Computed properties of TaZr2Mo5 (I4/mmm)

TaZr2Mo5 was derived from TaNb2Mo5 (I4/mmm) by replacing Nb by Zr.

How was it computed?
r2SCAN: meta-GGA DFT (our DFT code), gave the structure
HSE06: hybrid DFT (our DFT code), relaxed for itself
PBEsol: plane-wave DFT (our DFT code), relaxed for itself

Computing times, on virtual CPUs of a shared AMD EPYC server
Method | k-points | One run
r2SCAN (our DFT code) | 8×8×8 | 57 s on 1 CPU
PBEsol (our DFT code) | 8×8×8 | 36 s on 1 CPU
rMS-RPBEl (VASP) | 8×8×8 | not given
r2SCAN+SOC (our DFT code) | 8×8×8 | 57 s on 2 CPUs
HSE06 (our DFT code) | 7×7×7 | 31 s on 8 CPUs
HISS (our DFT code) | 7×7×7 | 48 s on 8 CPUs
One run is the wall time to compute the 8-atom cell from scratch, at fixed geometry with those k-points, plus any analysis of its bands, orbitals and charges, which differs between methods.

HSE06 tends to make a metal's bands too wide and its moments too large, so a GGA is often nearer to measurement. The density of states is a broadened average over interpolated bands, and can be 20% or more from the value at the Fermi level itself.

What does the calculation predict?
Method | Formation energy (eV/atom) | Volume per atom (Å³) | Bulk modulus (GPa) | Density of states at E_F (states/eV per atom)
r2SCAN | −0.018 | 17.26 | n/a | 0.86
HSE06 | 0.019 | 17.07 | 199 | 0.71
PBEsol | −0.038 | 16.82 | 202 | 0.84

It has no band gap in r2SCAN, and the states at the Fermi level are mainly Mo d. It has none in HSE06 or HISS either.

What is known of its stability?
At 0 K, r2SCAN finds no imaginary vibration at the zone centre.

Where are the atoms?
The crystal is tetragonal (I4/mmm). Its primitive cell in JSON:
{"lattice_angstrom": [[0.0, -4.5734, 0.0], [-4.5734, 0.0, 0.0], [2.2867, -2.2867, -6.6018]], "species": ["Zr", "Zr", "Mo", "Mo", "Mo", "Mo", "Mo", "Ta"], "fractional": [[0.249, 0.751, 0.5021], [0.751, 0.249, 0.4979], [0.5, 0.5, 0.0], [0.6173, 0.8827, 0.7654], [0.3827, 0.1173, 0.2346], [0.1173, 0.3827, 0.7654], [0.8827, 0.6173, 0.2346], [0.0, 0.0, 0.0]]}